Tetragonal Pt2CoNiAl4 from first principles

Pt2CoNiAl4 was derived from Rh2CoNiAl4 (P4/mmm; itself made from NiAl by substitution) by replacing Rh by Pt.

Method
VASP relaxed the cell in PBEsol, with PBE PAW potentials (Al, Co, Ni, Pt), a 450 eV cutoff, Gaussian smearing of 0.1 eV. A copy was also relaxed with the machine-learned potential PET-OMat-S.

Computing times, on virtual CPUs of a shared server
Method | k-points | One run
PBEsol (VASP) | 6×6×12 | 81 s on 1 CPU
r2SCAN (VASP) | 6×6×12 | 3.2 min on 2 CPUs
PET-OMat-S | n/a | under 1 s on 1 CPU
One run is the wall time to compute the 8-atom cell from scratch, at fixed geometry with those k-points, plus any analysis of its bands, orbitals and charges, which differs between methods.

The density of states is a broadened average over interpolated bands, and can be 20% or more from the value at the Fermi level itself. The properties listed below are for a state with no moment on Co or Ni.

Structure
The crystal is tetragonal (P4/mmm). Its primitive cell in extended XYZ format, in Å:
8
Lattice="5.6022 0 0 0 5.6022 0 0 0 3.3136" pbc="T T T"
Al 1.389 4.213 1.657
Al 1.389 1.389 1.657
Al 4.213 4.213 1.657
Al 4.213 1.389 1.657
Co 0 0 0
Ni 2.801 2.801 0
Pt 0 2.801 0
Pt 2.801 0 0

Stability
At 0 K, PET-OMat-S finds no imaginary vibration in a supercell of 16 atoms.

Properties
Property | PBEsol | PET-OMat-S
Formation energy (eV/atom) | −0.790 | −0.774
Volume per atom (Å³) | 13.00 | 13.38
Bulk modulus (GPa) | n/a | 172
Density of states at E_F (states/eV per atom) | 0.44 | n/a

It has no band gap in PBEsol.